Computed properties of ZnCSe3 (R-3c)

This crystal was built from ZnCO3 (R-3c) by replacing O by Se.

Method
VASP relaxed the cell in r2SCAN, with PBE PAW potentials (C, Zn, Se), a 520 eV cutoff, Gaussian smearing of 0.02 eV. A copy was also relaxed with PBEsol (VASP) and the machine-learned potential MACE-MPA-0.

Computing times, on virtual CPUs of a shared server
Method | k-points | One run
r2SCAN (VASP) | 5×5×5 | not given
r2SCAN (GPAW) | 5×5×5 | 38 min on 8 CPUs
PBEsol (VASP) | 5×5×5 | not given
MACE-MPA-0 | n/a | under 1 s on 1 CPU
One run is the wall time to compute the 10-atom cell from scratch, at fixed geometry with those k-points, plus any analysis of its bands, orbitals and charges, which differs between methods.

A machine-learned potential finds that this structure, once disturbed, distorts and gains at least 132 meV per atom. The formation energy's elemental references include diamond-cubic C.

Structure
data_ZnCSe3
_symmetry_space_group_name_H-M 'R-3c'
_symmetry_Int_Tables_number 167
_cell_length_a 6.099
_cell_length_b 6.099
_cell_length_c 19.071
_cell_angle_alpha 90
_cell_angle_beta 90
_cell_angle_gamma 120
loop_
_atom_site_label
_atom_site_fract_x
_atom_site_fract_y
_atom_site_fract_z
C1 0 0 0.25
Se1 0 0.6965 0.25
Zn1 0 0 0

Zn has 6 Se at 2.66 Å.

Properties
Property | Method and value
Band gap (eV) | r2SCAN gives 0.26, PBEsol gives 0.00
Formation energy (eV/atom) | r2SCAN gives 0.186, PBEsol gives 0.273, MACE-MPA-0 gives 0.230
Volume per atom (Å³) | r2SCAN gives 20.48, PBEsol gives 19.84, MACE-MPA-0 gives 21.62
Bulk modulus (GPa) | PBEsol gives 54, MACE-MPA-0 gives 39
Shear modulus (GPa) | PBEsol gives 19, MACE-MPA-0 gives 11
Debye temperature from elasticity (K) | PBEsol gives 234, MACE-MPA-0 gives 183

Stability
At 0 K, PBEsol finds it unstable, with imaginary vibration at the zone centre (down to 53i cm⁻¹). In r2SCAN it is unstable against its elements.